Relaxed structures from a DFT study of a vacancy on O's site in ZnInGaO4 (R3m); ordered model, (1 Ga + 3 Zn)-coordinated O site

They can include metastable forms, forms that only their symmetry keeps from distorting, and reference structures, such as a clean host or a free molecule. Many lattices were held, and may come from another functional.

A supercell with the defect (9 Ga, 9 In, 35 O and 9 Zn atoms, charge +2), relaxed in r2SCAN:
62
Lattice="-4.9757 -8.6182 0 -9.9514 0 0 3.3171 -3.8303 -8.603" pbc="T T T"
Zn -8.28 -12.426 -8.593
Zn -9.927 -9.574 -8.593
Zn -6.657 -3.841 -8.573
O -5.022 -10.565 -8.032
O -8.284 -10.527 -8.039
O -1.631 -10.543 -8.044
O -6.685 -7.683 -8.032
O 0.034 -7.66 -8.048
O -4.972 -4.757 -8.044
O -1.642 -4.757 -8.048
O 1.633 -4.801 -8.048
O -3.324 -9.459 -6.291
O -4.877 -6.769 -6.292
O -1.774 -6.771 -6.297
Ga -11.612 -10.521 -6.069
Ga -8.293 -10.534 -6.077
Ga -4.983 -10.529 -6.061
O -9.958 -9.574 -6.093
O -6.633 -9.576 -6.056
Ga -9.971 -7.663 -6.079
Ga -6.633 -7.671 -6.061
O -8.298 -6.711 -6.056
Ga -8.302 -4.794 -6.07
Ga -4.965 -4.797 -6.069
Ga -1.67 -4.805 -6.079
O -6.636 -3.833 -6.106
O -3.318 -3.838 -6.093
O -0.008 -3.833 -6.056
Ga -3.321 -7.664 -5.772
O -10.019 -7.628 -4.145
O -6.573 -7.615 -4.123
O -1.664 -4.864 -4.145
O -8.275 -4.778 -4.113
O -4.988 -4.848 -4.131
O -6.692 -1.896 -4.131
O -3.33 -1.923 -4.126
O 0.071 -1.886 -4.123
O -3.322 -7.664 -3.955
In -9.96 -9.562 -3.1
In -6.626 -9.572 -3.084
In -8.299 -6.699 -3.099
In -9.951 -3.839 -3.098
In -6.633 -3.83 -3.071
In -3.309 -3.846 -3.099
In -13.263 -9.594 -2.92
In -11.591 -6.693 -2.924
In -4.988 -6.69 -2.92
O -11.575 -8.638 -1.951
O -8.29 -8.604 -2.029
O -9.917 -5.726 -1.983
O -3.316 -5.706 -1.951
O -4.988 -2.88 -1.994
O -1.645 -2.878 -2.029
O -5.004 -8.635 -1.936
O -6.655 -5.709 -1.923
O -8.272 -2.91 -1.922
Zn -8.287 -8.618 -0.059
Zn -1.656 -2.866 -0.059
Zn -4.665 -2.692 -0.12
Zn -6.652 -6.075 -0.045
Zn -9.963 -5.751 -0.025
Zn -8.589 -2.72 -0.045

A supercell with the defect (25 Ga, 25 In, 99 O and 25 Zn atoms, charge +2), relaxed in r2SCAN:
174
Lattice="-8.2929 -4.7879 8.603 0 9.5758 8.603 -8.2929 4.7879 -8.603" pbc="T T T"
Ga -9.947 3.833 -6.079
Ga -6.638 3.833 -6.079
O -8.293 4.788 -6.082
Ga -8.293 6.699 -6.079
O -9.941 3.837 -4.109
O -6.644 3.836 -4.109
O -8.293 6.691 -4.109
In -13.278 1.91 -3.057
In -9.961 1.91 -3.075
In -6.624 1.91 -3.075
In -3.307 1.91 -3.057
In -11.62 4.782 -3.076
In -8.293 4.788 -3.052
In -4.966 4.782 -3.076
In -9.951 7.673 -3.076
In -6.634 7.673 -3.076
In -8.293 10.545 -3.057
O -11.608 2.874 -2.003
O -8.293 2.88 -1.956
O -4.977 2.874 -2.003
O -9.946 5.743 -1.956
O -6.64 5.743 -1.956
O -8.293 8.617 -2.003
Zn -8.293 2.47 -0.09
Zn -10.3 5.947 -0.091
Zn -6.285 5.947 -0.091
Zn -11.648 2.851 -0.045
Zn -4.937 2.851 -0.045
Zn -8.293 8.663 -0.045
O -9.998 1.878 0.541
O -6.587 1.878 0.541
O -11.665 4.766 0.541
O -4.92 4.766 0.541
O -9.96 7.72 0.541
O -6.625 7.72 0.541
O -13.281 1.908 0.554
O -3.304 1.908 0.554
O -8.293 10.549 0.554
O -8.293 2.998 2.29
O -9.843 5.683 2.29
O -6.742 5.683 2.29
Ga -11.613 -0.953 2.528
Ga -4.972 -0.953 2.528
Ga -8.293 -0.945 2.528
O -13.275 -0.001 2.531
O -9.951 0.02 2.518
O -6.634 0.02 2.518
O -3.31 -0.001 2.531
Ga -13.28 1.909 2.52
Ga -9.956 1.931 2.519
Ga -6.629 1.931 2.519
Ga -3.305 1.909 2.52
O -14.931 2.868 2.531
O -11.613 2.871 2.508
O -4.972 2.871 2.508
O -1.654 2.868 2.531
Ga -14.924 4.784 2.528
Ga -11.599 4.776 2.519
Ga -4.986 4.776 2.519
Ga -1.661 4.784 2.528
O -13.252 5.736 2.518
O -3.334 5.736 2.518
Ga -13.258 7.655 2.527
Ga -9.935 7.658 2.519
Ga -6.65 7.658 2.519
Ga -3.328 7.655 2.527
O -11.593 8.609 2.518
O -8.293 8.623 2.508
O -4.992 8.609 2.518
Ga -11.604 10.534 2.528
Ga -8.293 10.547 2.52
Ga -4.981 10.534 2.528
O -9.949 11.497 2.531
O -6.636 11.497 2.531
Ga -8.293 4.788 2.824
O -11.601 -0.958 4.475
O -8.293 -0.959 4.474
O -4.984 -0.958 4.475
O -13.265 1.917 4.483
O -3.32 1.917 4.483
O -9.889 1.961 4.459
O -6.696 1.962 4.459
O -14.923 4.796 4.475
O -11.539 4.819 4.459
O -5.047 4.819 4.459
O -1.662 4.796 4.475
O -9.942 7.584 4.459
O -6.643 7.584 4.459
O -13.27 7.662 4.474
O -3.315 7.662 4.474
O -11.615 10.526 4.475
O -8.293 10.53 4.483
O -4.971 10.526 4.475
O -8.293 4.788 4.641
In -9.945 -0.001 5.53
In -6.64 -0.001 5.53
In -11.598 2.88 5.525
In -4.987 2.88 5.525
In -13.267 5.752 5.53
In -3.319 5.752 5.53
In -11.614 8.614 5.53
In -8.293 8.605 5.525
In -4.971 8.614 5.53
In -8.293 -2.875 5.557
In -14.929 8.62 5.557
In -1.656 8.62 5.557
In -8.293 2.851 5.692
In -9.97 5.757 5.692
In -6.615 5.757 5.692
O -9.952 -1.911 6.609
O -6.633 -1.911 6.609
O -8.293 0.925 6.636
O -11.6 0.966 6.594
O -4.986 0.966 6.594
O -13.256 3.835 6.594
O -3.329 3.835 6.594
O -14.924 6.701 6.609
O -11.638 6.72 6.636
O -4.947 6.72 6.636
O -1.661 6.701 6.609
O -13.265 9.575 6.609
O -9.949 9.563 6.594
O -6.636 9.563 6.594
O -3.321 9.575 6.609
O -9.978 3.815 6.665
O -6.608 3.815 6.664
O -8.293 6.734 6.665
Zn -9.94 -1.927 8.577
Zn -6.645 -1.927 8.577
Zn -8.293 0.94 8.614
Zn -11.538 0.961 8.565
Zn -5.047 0.961 8.565
Zn -9.96 3.825 8.644
Zn -6.625 3.825 8.644
Zn -13.23 3.892 8.565
Zn -3.356 3.892 8.565
Zn -14.932 6.719 8.577
Zn -11.625 6.712 8.614
Zn -8.293 6.714 8.644
Zn -4.96 6.712 8.614
Zn -1.653 6.719 8.577
Zn -9.984 9.512 8.565
Zn -6.601 9.512 8.565
Zn -13.285 9.573 8.577
Zn -3.301 9.573 8.577
O -8.293 -2.876 9.159
O -9.945 -0.019 9.165
O -6.64 -0.019 9.165
O -11.636 2.858 9.157
O -8.293 2.859 9.153
O -4.949 2.858 9.157
O -13.282 5.761 9.165
O -9.963 5.753 9.153
O -6.622 5.753 9.153
O -3.303 5.761 9.165
O -14.93 8.62 9.159
O -11.629 8.623 9.165
O -8.293 8.649 9.157
O -4.956 8.623 9.165
O -1.655 8.62 9.159
O -8.293 0.953 11.111
Ga -8.293 2.869 11.132
O -9.959 3.826 11.085
O -6.626 3.826 11.085
Ga -9.955 5.748 11.132
Ga -6.63 5.748 11.132
O -11.614 6.706 11.111
O -8.293 6.712 11.085
O -4.971 6.706 11.111
O -8.293 2.881 13.076
O -9.944 5.742 13.076
O -6.641 5.742 13.076
O -8.293 4.788 15.221
Zn -8.293 4.788 17.191

A supercell with the defect (9 Ga, 9 In, 35 O and 9 Zn atoms, charge +2), relaxed in HSE06:
62
Lattice="-4.9688 -8.6062 0 -9.9376 0 0 3.3125 -3.825 -8.6122" pbc="T T T"
Zn 3.296 -3.833 -8.604
O -8.272 -10.512 -8.057
O -1.633 -10.524 -8.06
O 0.029 -7.647 -8.064
O -4.963 -4.756 -8.059
O -1.641 -4.756 -8.064
O 1.635 -4.792 -8.067
O -5.006 -10.542 -8.049
O -6.665 -7.668 -8.049
O -3.317 -9.444 -6.29
O -4.868 -6.758 -6.29
O -1.77 -6.76 -6.294
Ga -11.593 -10.504 -6.087
Ga -8.28 -10.518 -6.096
Ga -4.975 -10.511 -6.078
O -9.942 -9.56 -6.109
O -6.623 -9.561 -6.078
Ga -9.956 -7.652 -6.096
Ga -6.621 -7.66 -6.079
O -8.285 -6.7 -6.078
Ga -8.289 -4.786 -6.091
Ga -4.956 -4.788 -6.087
Ga -1.667 -4.795 -6.095
O -6.625 -3.826 -6.12
O -3.312 -3.831 -6.109
O -0.007 -3.826 -6.079
Ga -3.315 -7.652 -5.783
O -9.999 -7.618 -4.163
O -1.66 -4.85 -4.162
O -6.568 -7.608 -4.14
O -8.265 -4.771 -4.132
O -4.978 -4.835 -4.15
O -6.676 -1.893 -4.15
O -3.322 -1.917 -4.142
O 0.065 -1.884 -4.14
O -3.314 -7.651 -3.974
In -6.616 -9.557 -3.1
In -9.944 -9.546 -3.123
In -8.287 -6.689 -3.122
In -9.937 -3.832 -3.122
In -6.622 -3.823 -3.101
In -3.302 -3.838 -3.123
In -13.243 -9.579 -2.953
In -11.572 -6.681 -2.953
In -4.979 -6.68 -2.953
O -8.278 -8.59 -2.053
O -1.641 -2.873 -2.052
O -11.559 -8.624 -1.983
O -4.991 -8.619 -1.966
O -9.904 -5.717 -2.012
O -6.641 -5.701 -1.959
O -3.311 -5.698 -1.983
O -8.258 -2.901 -1.958
O -4.979 -2.874 -2.026
Zn -4.652 -2.684 -0.151
Zn -8.277 -8.602 -0.073
Zn -6.64 -6.075 -0.081
Zn -1.652 -2.864 -0.073
Zn -8.581 -2.711 -0.081
Zn -11.58 -8.584 -0.014
Zn -13.226 -5.734 -0.014
Zn -9.948 -5.742 -0.045

A supercell with the defect (9 Ga, 9 In, 35 O and 9 Zn atoms, charge +2), relaxed in PBEsol:
62
Lattice="-4.9748 -8.6167 0 -9.9497 0 0 3.3166 -3.8296 -8.5971" pbc="T T T"
Zn 3.294 -3.841 -8.585
O -8.281 -10.523 -8.052
O -1.625 -10.543 -8.055
O 0.04 -7.66 -8.06
O 1.634 -4.8 -8.06
O -4.969 -4.75 -8.055
O -1.641 -4.749 -8.059
O -5.023 -10.563 -8.044
O -6.685 -7.682 -8.044
O -3.321 -9.454 -6.315
O -4.872 -6.767 -6.315
O -1.774 -6.769 -6.321
Ga -11.608 -10.518 -6.079
Ga -8.29 -10.531 -6.088
Ga -4.98 -10.525 -6.072
O -9.954 -9.572 -6.105
O -6.631 -9.573 -6.067
Ga -9.968 -7.661 -6.089
Ga -6.629 -7.668 -6.072
O -8.295 -6.708 -6.064
Ga -8.299 -4.792 -6.08
Ga -4.963 -4.794 -6.079
Ga -1.668 -4.802 -6.089
O -6.635 -3.831 -6.118
O -3.316 -3.836 -6.104
O -0.006 -3.831 -6.065
Ga -3.319 -7.661 -5.786
O -10.016 -7.625 -4.156
O -1.662 -4.861 -4.156
O -6.569 -7.612 -4.134
O -8.271 -4.775 -4.122
O -4.986 -4.845 -4.141
O -6.689 -1.895 -4.141
O -3.327 -1.921 -4.136
O 0.072 -1.883 -4.134
O -3.32 -7.661 -3.968
In -9.957 -9.559 -3.112
In -6.623 -9.568 -3.098
In -8.296 -6.697 -3.112
In -9.948 -3.836 -3.112
In -6.629 -3.827 -3.079
In -3.307 -3.843 -3.112
In -13.26 -9.591 -2.933
In -11.588 -6.69 -2.939
In -4.986 -6.688 -2.933
O -11.572 -8.634 -1.966
O -8.287 -8.601 -2.044
O -5.001 -8.632 -1.952
O -9.914 -5.723 -1.998
O -3.314 -5.704 -1.966
O -4.983 -2.876 -2.007
O -1.643 -2.876 -2.044
O -6.653 -5.708 -1.937
O -8.27 -2.908 -1.936
Zn -8.282 -8.615 -0.077
Zn -6.649 -6.082 -0.061
Zn -1.653 -2.862 -0.077
Zn -8.593 -2.714 -0.061
Zn -4.653 -2.684 -0.134
Zn -11.594 -8.592 -0.008
Zn -13.24 -5.742 -0.008
Zn -9.961 -5.749 -0.043
